Relaxed structures: Ti2FePt

In Ti2FePt, one Ti atom in 16 was replaced by Sc, Zr or Ta. All runs used one cell of 32 atoms, in which the atoms and the lattice relaxed.

Ti2FePt (P4/mmm), relaxed in r2SCAN:
{"group": "P4/mmm", "cell": {"a": 2.868, "c": 6.844}, "sites": [["Fe", "1c", 0.5, 0.5, 0], ["Pt", "1d", 0.5, 0.5, 0.5], ["Ti", "2g", 0, 0, 0.221]]}

Ti2FePt (P4/mmm), relaxed in r2SCAN+SOC:
{"group": "P4/mmm", "cell": {"a": 2.868, "c": 6.838}, "sites": [["Fe", "1c", 0.5, 0.5, 0], ["Pt", "1d", 0.5, 0.5, 0.5], ["Ti", "2g", 0, 0, 0.2213]]}

Sc substituting for Ti in Ti2FePt (P4/mmm), 1 in 16, relaxed in r2SCAN:
{"group": "I4mm", "cell": {"a": 8.163, "c": 13.645}, "sites": [["Fe", "8d", 0, 0.2488, 0.4973], ["Fe", "8d", 0, 0.2545, 0.997], ["Pt", "8d", 0, 0.249, 0.7534], ["Pt", "8d", 0, 0.2545, 0.2523], ["Sc", "2a", 0, 0, 0.1175], ["Ti", "2a", 0, 0, 0.3872], ["Ti", "2a", 0, 0, 0.6118], ["Ti", "2a", 0, 0, 0.8905], ["Ti", "4b", 0, 0.5, 0.1108], ["Ti", "4b", 0, 0.5, 0.3896], ["Ti", "8c", 0.2448, 0.2448, 0.6089], ["Ti", "8c", 0.2493, 0.2493, 0.3893]]}

Sc substituting for Ti in Ti2FePt (P4/mmm), 1 in 16, relaxed in PBEsol:
{"group": "I4mm", "cell": {"a": 8.098, "c": 13.586}, "sites": [["Fe", "8d", 0, 0.2488, 0.498], ["Fe", "8d", 0, 0.2543, 0.9974], ["Pt", "8d", 0, 0.249, 0.7521], ["Pt", "8d", 0, 0.2543, 0.2522], ["Sc", "2a", 0, 0, 0.117], ["Ti", "2a", 0, 0, 0.3877], ["Ti", "2a", 0, 0, 0.6113], ["Ti", "2a", 0, 0, 0.8903], ["Ti", "4b", 0, 0.5, 0.1106], ["Ti", "4b", 0, 0.5, 0.3898], ["Ti", "8c", 0.2457, 0.2457, 0.609], ["Ti", "8c", 0.2496, 0.2496, 0.3896]]}

Sc substituting for Ti in Ti2FePt (P4/mmm), 1 in 16, relaxed in r2SCAN+SOC:
{"group": "I4mm", "cell": {"a": 8.162, "c": 13.634}, "sites": [["Fe", "8d", 0, 0.2488, 0.4971], ["Fe", "8d", 0, 0.2545, 0.9968], ["Pt", "8d", 0, 0.249, 0.7535], ["Pt", "8d", 0, 0.2545, 0.2524], ["Sc", "2a", 0, 0, 0.1175], ["Ti", "2a", 0, 0, 0.387], ["Ti", "2a", 0, 0, 0.6119], ["Ti", "2a", 0, 0, 0.8903], ["Ti", "4b", 0, 0.5, 0.1109], ["Ti", "4b", 0, 0.5, 0.3896], ["Ti", "8c", 0.2448, 0.2448, 0.6091], ["Ti", "8c", 0.2493, 0.2493, 0.3891]]}

Zr substituting for Ti in Ti2FePt (P4/mmm), 1 in 16, relaxed in r2SCAN:
{"group": "I4mm", "cell": {"a": 8.148, "c": 13.764}, "sites": [["Fe", "8d", 0, 0.2492, 0.4964], ["Fe", "8d", 0, 0.2538, 0.9942], ["Pt", "8d", 0, 0.2501, 0.7545], ["Pt", "8d", 0, 0.2544, 0.2552], ["Ti", "2a", 0, 0, 0.3889], ["Ti", "2a", 0, 0, 0.6124], ["Ti", "2a", 0, 0, 0.8873], ["Ti", "4b", 0, 0.5, 0.1106], ["Ti", "4b", 0, 0.5, 0.3903], ["Ti", "8c", 0.2435, 0.2435, 0.6094], ["Ti", "8c", 0.2495, 0.2495, 0.3891], ["Zr", "2a", 0, 0, 0.1144]]}

Zr substituting for Ti in Ti2FePt (P4/mmm), 1 in 16, relaxed in PBEsol:
{"group": "I4mm", "cell": {"a": 8.084, "c": 13.699}, "sites": [["Fe", "8d", 0, 0.2492, 0.4975], ["Fe", "8d", 0, 0.2539, 0.9948], ["Pt", "8d", 0, 0.2501, 0.7531], ["Pt", "8d", 0, 0.2543, 0.2544], ["Ti", "2a", 0, 0, 0.3893], ["Ti", "2a", 0, 0, 0.6122], ["Ti", "2a", 0, 0, 0.8875], ["Ti", "4b", 0, 0.5, 0.1105], ["Ti", "4b", 0, 0.5, 0.3906], ["Ti", "8c", 0.2442, 0.2442, 0.6095], ["Ti", "8c", 0.2495, 0.2495, 0.3895], ["Zr", "2a", 0, 0, 0.114]]}

Zr substituting for Ti in Ti2FePt (P4/mmm), 1 in 16, relaxed in r2SCAN+SOC:
{"group": "I4mm", "cell": {"a": 8.147, "c": 13.75}, "sites": [["Fe", "8d", 0, 0.2491, 0.4962], ["Fe", "8d", 0, 0.2538, 0.994], ["Pt", "8d", 0, 0.2501, 0.7546], ["Pt", "8d", 0, 0.2544, 0.2554], ["Ti", "2a", 0, 0, 0.3887], ["Ti", "2a", 0, 0, 0.6125], ["Ti", "2a", 0, 0, 0.8871], ["Ti", "4b", 0, 0.5, 0.1108], ["Ti", "4b", 0, 0.5, 0.3902], ["Ti", "8c", 0.2436, 0.2436, 0.6096], ["Ti", "8c", 0.2495, 0.2495, 0.3889], ["Zr", "2a", 0, 0, 0.1144]]}

Ta substituting for Ti in Ti2FePt (P4/mmm), 1 in 16, relaxed in r2SCAN:
{"group": "I4mm", "cell": {"a": 8.104, "c": 13.785}, "sites": [["Fe", "8d", 0, 0.2503, 0.9965], ["Fe", "8d", 0, 0.2504, 0.4988], ["Pt", "8d", 0, 0.2501, 0.7486], ["Pt", "8d", 0, 0.2509, 0.256], ["Ta", "2a", 0, 0, 0.1122], ["Ti", "2a", 0, 0, 0.3918], ["Ti", "2a", 0, 0, 0.61], ["Ti", "2a", 0, 0, 0.8865], ["Ti", "4b", 0, 0.5, 0.11], ["Ti", "4b", 0, 0.5, 0.3901], ["Ti", "8c", 0.2474, 0.2474, 0.1109], ["Ti", "8c", 0.2476, 0.2476, 0.8892]]}

Ta substituting for Ti in Ti2FePt (P4/mmm), 1 in 16, relaxed in PBEsol:
{"group": "I4mm", "cell": {"a": 8.044, "c": 13.725}, "sites": [["Fe", "8d", 0, 0.2502, 0.4993], ["Fe", "8d", 0, 0.2507, 0.9966], ["Pt", "8d", 0, 0.2503, 0.7502], ["Pt", "8d", 0, 0.2509, 0.2535], ["Ta", "2a", 0, 0, 0.1111], ["Ti", "2a", 0, 0, 0.3915], ["Ti", "2a", 0, 0, 0.6106], ["Ti", "2a", 0, 0, 0.8875], ["Ti", "4b", 0, 0.5, 0.11], ["Ti", "4b", 0, 0.5, 0.3901], ["Ti", "8c", 0.2493, 0.2493, 0.8895], ["Ti", "8c", 0.2496, 0.2496, 0.1107]]}

Ta substituting for Ti in Ti2FePt (P4/mmm), 1 in 16, relaxed in r2SCAN+SOC:
{"group": "I4mm", "cell": {"a": 8.103, "c": 13.775}, "sites": [["Fe", "8d", 0, 0.2503, 0.9965], ["Fe", "8d", 0, 0.2504, 0.4988], ["Pt", "8d", 0, 0.2501, 0.7484], ["Pt", "8d", 0, 0.2508, 0.256], ["Ta", "2a", 0, 0, 0.1124], ["Ti", "2a", 0, 0, 0.3918], ["Ti", "2a", 0, 0, 0.6101], ["Ti", "2a", 0, 0, 0.8864], ["Ti", "4b", 0, 0.5, 0.1101], ["Ti", "4b", 0, 0.5, 0.39], ["Ti", "8c", 0.2473, 0.2473, 0.111], ["Ti", "8c", 0.2475, 0.2475, 0.8891]]}
